Relaxed structures: Ag11CuSn4

In Ag11CuSn4, one Sn atom in 8 (site 1 of 2) was replaced by Ga or As. All runs used one cell of 32 atoms, in which the atoms and the lattice relaxed.

Ag11CuSn4 (Fmm2), relaxed in PBE:
{"group": "Fmm2", "cell": {"a": 9.571, "b": 12.014, "c": 10.618}, "sites": [["Ag", "4a", 0, 0, 0.5861], ["Ag", "8b", 0.25, 0.25, 0.4103], ["Ag", "8c", 0, 0.1213, 0.3295], ["Ag", "8c", 0, 0.125, 0.8287], ["Ag", "16e", 0.2474, 0.1236, 0.1691], ["Cu", "4a", 0, 0, 0.0908], ["Sn", "8c", 0, 0.2449, 0.0805], ["Sn", "8d", 0.2429, 0, 0.9244]]}

Ga substituting for Sn (site 1 of 2) in Ag11CuSn4 (Fmm2), 1 in 8, relaxed in PBE:
32
Lattice="0 -6.0066 -5.232 0 -6.007 5.2325 -9.5965 0 0" pbc="T T T"
Sn -7.26 -6.018 -4.421
Sn -2.336 -6.018 -4.421
Ag -4.798 -4.547 -3.496
Ag 0 -4.501 -3.458
Ag -4.798 -7.485 -3.413
Ag 0 -7.516 -3.429
Ag -7.167 -4.528 -1.778
Ag -2.43 -4.528 -1.778
Ag -7.12 -7.526 -1.726
Ag -2.477 -7.526 -1.726
Ga -4.798 -8.938 -0.877
Cu -4.798 -6.073 -0.913
Ag 0 -6.014 -0.904
Sn -4.798 -3.063 -0.874
Sn 0 -2.944 -0.857
Sn 0 -9.07 -0.846
Sn -7.125 -5.988 0.814
Sn -2.471 -5.988 0.814
Ag -7.143 -9.014 0.892
Ag -2.454 -9.014 0.892
Ag -7.197 -2.999 0.929
Ag -2.4 -2.999 0.929
Ag -4.798 -7.503 1.717
Ag 0 -7.479 1.772
Ag 0 -4.559 1.806
Ag -4.798 -4.461 1.826
Ag -7.213 -7.485 3.452
Ag -2.383 -7.485 3.452
Ag -7.18 -4.485 3.495
Ag -2.416 -4.485 3.495
Ag -4.798 -5.979 4.337
Cu 0 -6.002 4.299

Ga substituting for Sn (site 1 of 2) in Ag11CuSn4 (Fmm2), 1 in 8, relaxed in r2SCAN:
32
Lattice="0 -5.9527 -5.1604 0 -5.9633 5.1726 -9.489 0 0" pbc="T T T"
Sn -7.178 -5.963 -4.348
Sn -2.311 -5.963 -4.348
Ag -4.744 -4.505 -3.454
Ag 0 -7.45 -3.383
Ag -4.744 -7.414 -3.364
Ag 0 -4.454 -3.414
Ag -7.037 -7.465 -1.695
Ag -2.452 -7.465 -1.695
Ag -7.084 -4.5 -1.748
Ag -2.405 -4.5 -1.748
Ga -4.744 -8.858 -0.883
Cu -4.744 -6.036 -0.862
Ag 0 -5.964 -0.881
Sn -4.744 -3.038 -0.884
Sn 0 -2.916 -0.866
Sn 0 -8.997 -0.846
Sn -7.041 -5.943 0.823
Sn -2.448 -5.943 0.823
Ag -7.061 -8.942 0.884
Ag -2.428 -8.942 0.884
Ag -7.116 -2.977 0.912
Ag -2.373 -2.977 0.912
Ag -4.744 -7.447 1.701
Ag 0 -7.413 1.753
Ag 0 -4.525 1.786
Ag -4.744 -4.415 1.806
Ag -7.135 -7.425 3.42
Ag -2.354 -7.425 3.42
Ag -7.098 -4.455 3.456
Ag -2.391 -4.455 3.456
Cu 0 -5.955 4.286
Ag -4.744 -5.931 4.292

As substituting for Sn (site 1 of 2) in Ag11CuSn4 (Fmm2), 1 in 8, relaxed in PBE:
32
Lattice="0 -6.0052 -5.2931 0 -5.9931 5.2792 -9.5492 0 0" pbc="T T T"
Sn -7.216 -6.002 -4.49
Sn -2.333 -6.002 -4.49
Ag -4.775 -7.481 -3.489
Ag 0 -7.497 -3.488
Ag -4.775 -4.555 -3.499
Ag 0 -4.502 -3.491
Ag -7.127 -7.507 -1.784
Ag -2.422 -7.507 -1.784
Ag -7.13 -4.532 -1.799
Ag -2.419 -4.532 -1.799
Sn 0 -9.06 -0.859
As -4.775 -8.848 -0.879
Cu -4.775 -6.103 -0.941
Ag 0 -6.003 -0.91
Sn -4.775 -3.087 -0.871
Sn 0 -2.941 -0.883
Sn -7.087 -5.985 0.804
Sn -2.462 -5.985 0.804
Ag -7.135 -8.999 0.915
Ag -2.414 -8.999 0.915
Ag -7.168 -2.994 0.933
Ag -2.382 -2.994 0.933
Ag -4.775 -7.496 1.78
Ag 0 -7.45 1.782
Ag 0 -4.534 1.812
Ag -4.775 -4.464 1.85
Ag -7.175 -7.475 3.48
Ag -2.375 -7.475 3.48
Ag -7.165 -4.491 3.514
Ag -2.384 -4.491 3.514
Cu 0 -5.997 4.338
Ag -4.775 -5.985 4.382

As substituting for Sn (site 1 of 2) in Ag11CuSn4 (Fmm2), 1 in 8, relaxed in r2SCAN:
32
Lattice="0 -5.9493 -5.2463 0 -5.9353 5.2303 -9.4293 0 0" pbc="T T T"
Sn -7.125 -5.94 -4.445
Sn -2.304 -5.94 -4.445
Ag -4.715 -7.411 -3.463
Ag 0 -7.428 -3.464
Ag -4.715 -4.524 -3.457
Ag 0 -4.459 -3.458
Ag -7.044 -7.432 -1.78
Ag -2.386 -7.432 -1.78
Ag -7.044 -4.493 -1.783
Ag -2.386 -4.493 -1.783
Sn 0 -8.98 -0.869
As -4.715 -8.751 -0.899
Cu -4.715 -6.042 -0.899
Ag 0 -5.949 -0.896
Sn -4.715 -3.065 -0.882
Sn 0 -2.912 -0.893
Sn -6.996 -5.929 0.803
Sn -2.433 -5.929 0.803
Ag -7.043 -8.912 0.903
Ag -2.386 -8.912 0.903
Ag -7.076 -2.965 0.914
Ag -2.353 -2.965 0.914
Ag -4.715 -7.418 1.78
Ag 0 -7.375 1.764
Ag 0 -4.49 1.79
Ag -4.715 -4.419 1.836
Ag -7.087 -7.4 3.448
Ag -2.342 -7.4 3.448
Ag -7.08 -4.457 3.473
Ag -2.349 -4.457 3.473
Cu 0 -5.942 4.332
Ag -4.715 -5.931 4.354
